Monoclinic Sc5B2N7 from first principles

This crystal was modelled from Sc5Al2N7 (C2/m; itself made from ScN by substitution) by replacing Al by B.

PBEsol: plane-wave DFT (VASP), gave the structure
MACE-MPA-0: machine-learned potential, relaxed for itself

Computing times, on virtual CPUs of a shared server
Method | k-points | One run
PBEsol (VASP) | 8×8×3 | 3.3 min on 6 CPUs
MACE-MPA-0 | n/a | under 1 s on 1 CPU
One run is the wall time to compute the 14-atom cell from scratch, at fixed geometry with those k-points, plus any analysis of its bands, orbitals and charges, which differs between methods.

An atom moved by 1.1 Å as the cell relaxed, so its bonds may not be those that it was built with. A machine-learned potential finds that this structure, once disturbed, distorts and gains at least 120 meV per atom.

Monoclinic, C2/m (No. 12), with a = 11.480 Å, b = 3.001 Å, c = 8.805 Å, β = 94.6°
N 4i (0.0949, 0, 0.801), 2d (0, 1/2, 1/2), 4i (0.6373, 0, 0.101), 4i (0.2036, 0, 0.340)
B 4i (0.6631, 0, 0.264)
Sc 2a (0, 0, 0), 4i (0.1189, 0, 0.566), 4i (0.3001, 0, 0.132)

Property | PBEsol | MACE-MPA-0
Band gap (eV) | 0.61 | n/a
Formation energy (eV/atom) | −1.267 | −1.180
Volume per atom (Å³) | 10.80 | 11.20
Harmonic-mean hole mass (m_e) | 0.58 | n/a

In PBEsol the gap is indirect; the valence edge is mainly N p; the conduction edge is mainly Sc d.

At 0 K, MACE-MPA-0 finds it unstable, with imaginary vibration at the zone centre (down to 222i cm⁻¹).